Crystal record: LaTiN2 (R-3m)

LaTiN2 was modelled from YTiN2 (R-3m) by replacing Y by La.

Method
Structure relaxed by r2SCAN in our DFT code. Relaxed separately: the hybrid HSE06 (our DFT code).

Computing times, on virtual CPUs of a shared AMD EPYC server
Method | k-points | One run
r2SCAN (our DFT code) | 15×15×15 | 63 s on 1 CPU
r2SCAN-L (VASP) | 15×15×15 | not given
r2SCAN+SOC (our DFT code) | 15×15×15 | 2.3 min on 1 CPU
HSE06 (our DFT code) | 12×12×12 | 32 s on 8 CPUs
PBEsol+DMFT (w2dynamics) | 16×16×16 | not given
One run is the wall time to compute the 4-atom cell from scratch, at fixed geometry with those k-points, plus any analysis of its bands, orbitals and charges, which differs between methods. DMFT's k-points and times are for primitive cells, which can have fewer atoms, and one run covers its bands and all the iterations of its loop.

The plasma energy is the unscreened one, from the bands' slopes on the Fermi surface, which was sampled on a fine grid of its own, and not on the k-mesh. It is not the plasmon's energy, which is shifted by transitions between bands. Among metals that have been measured, Drude fits to optical data mostly come within 10% of such values for simple and noble metals. They are up to about 40% lower for transition metals and their compounds, and lower still for strongly correlated ones. The mean over directions is a root mean square. The resistivity is only the part that phonons cause in a perfect, ordered crystal, by the Boltzmann equation with harmonic phonons and no thermal expansion. In tests, half of 74 compounds measured 1.1 to 2 times r2SCAN's value, or 1.2 to 2.1 times PBEsol's, in part from their defects. A quarter measured more, carbides often several times as much, and a few about a third less than was computed. The mean over directions is the inverse of the mean conductivity, and is near a polycrystal's value. HSE06 tends to make a metal's bands too wide and its moments too large, so a GGA is often nearer to measurement.

Structure
The crystal is trigonal (R-3m). Its primitive cell in POSCAR format:
LaTiN2
1.0
-3.228 0 0
1.614 -2.7955 0
1.614 0.9318 5.7491
N Ti La
2 1 1
Direct
0.4619 0.231 0.6929
0.5381 0.769 0.3071
0 0.5 0.5
0 0 0

Properties
Formation energy (eV/atom): r2SCAN gives −1.549, HSE06 gives −1.418
Volume per atom (Å³): r2SCAN gives 12.97, HSE06 gives 12.75
Resistivity from phonons at 300 K (mean over directions), in μΩ cm: r2SCAN gives 31.8
Drude plasma energy (mean over directions), in eV: r2SCAN gives 5.18

It has no band gap in r2SCAN, and the states at the Fermi level are mainly La d and Ti d. It has none in HSE06 either. PBEsol in our DFT code disagrees on the resistivity from phonons at 300 K (mean over directions), giving 22.0 μΩ cm. Dynamical mean-field theory (PBEsol+DMFT in w2dynamics; U = 4.6 eV and J = 0.57 eV on Ti d; a static U of 6 eV on N p; no 4f states) describes the paramagnet at 600 K. Such results depend on U and J, and some true Mott insulators stay metals. The paramagnet is a Fermi liquid. It has a mass enhancement of 1.0 and no large unscreened d moment.

Stability
At 0 K, r2SCAN finds no imaginary vibration in a supercell of 500 atoms.